Relaxed structures: GeSi7

In GeSi7, one Ge atom in 4 was replaced by Al, Ga or As. All runs used one cell of 32 atoms, in which the atoms and the lattice relaxed.

Al substituting for Ge in GeSi7 (R3), 1 in 4, relaxed in PBEsol (GPAW):
{"group": "R3", "cell": {"a": 9.436, "c": 22.9}, "sites": [["Al", "3a", 0, 0, 0.9491], ["Ge", "3a", 0, 0, 0.193], ["Ge", "3a", 0, 0, 0.4491], ["Ge", "3a", 0, 0, 0.6991], ["Si", "3a", 0, 0, 0.0585], ["Si", "3a", 0, 0, 0.2998], ["Si", "3a", 0, 0, 0.5545], ["Si", "3a", 0, 0, 0.8047], ["Si", "9b", 0.0201, 0.2608, 0.3149], ["Si", "9b", 0.0288, 0.2632, 0.0662], ["Si", "9b", 0.0299, 0.2645, 0.8168], ["Si", "9b", 0.0379, 0.2684, 0.5673], ["Si", "9b", 0.0885, 0.6909, 0.6015], ["Si", "9b", 0.0951, 0.6981, 0.8493], ["Si", "9b", 0.0977, 0.7, 0.0989], ["Si", "9b", 0.1044, 0.7103, 0.3491]]}

Ga substituting for Ge in GeSi7 (R3), 1 in 4, relaxed in PBEsol (GPAW):
{"group": "R3", "cell": {"a": 9.428, "c": 22.908}, "sites": [["Ga", "3a", 0, 0, 0.9477], ["Ge", "3a", 0, 0, 0.1947], ["Ge", "3a", 0, 0, 0.4484], ["Ge", "3a", 0, 0, 0.6991], ["Si", "3a", 0, 0, 0.0559], ["Si", "3a", 0, 0, 0.3011], ["Si", "3a", 0, 0, 0.5539], ["Si", "3a", 0, 0, 0.8046], ["Si", "9b", 0.0237, 0.2624, 0.3156], ["Si", "9b", 0.0277, 0.2626, 0.0663], ["Si", "9b", 0.0298, 0.2645, 0.8169], ["Si", "9b", 0.034, 0.2664, 0.567], ["Si", "9b", 0.093, 0.6951, 0.601], ["Si", "9b", 0.0954, 0.6985, 0.8497], ["Si", "9b", 0.0976, 0.701, 0.0992], ["Si", "9b", 0.1014, 0.7059, 0.3493]]}

As substituting for Ge in GeSi7 (R3), 1 in 4, relaxed in PBEsol (GPAW):
{"group": "R3", "cell": {"a": 9.403, "c": 23.002}, "sites": [["As", "3a", 0, 0, 0.9479], ["Ge", "3a", 0, 0, 0.1978], ["Ge", "3a", 0, 0, 0.4495], ["Ge", "3a", 0, 0, 0.6975], ["Si", "3a", 0, 0, 0.0526], ["Si", "3a", 0, 0, 0.3025], ["Si", "3a", 0, 0, 0.5542], ["Si", "3a", 0, 0, 0.8021], ["Si", "9b", 0.0253, 0.2635, 0.5664], ["Si", "9b", 0.0261, 0.2628, 0.816], ["Si", "9b", 0.0277, 0.2627, 0.3165], ["Si", "9b", 0.0291, 0.265, 0.0665], ["Si", "9b", 0.0952, 0.7026, 0.5996], ["Si", "9b", 0.0964, 0.7001, 0.3504], ["Si", "9b", 0.0967, 0.699, 0.1003], ["Si", "9b", 0.098, 0.7022, 0.8496]]}
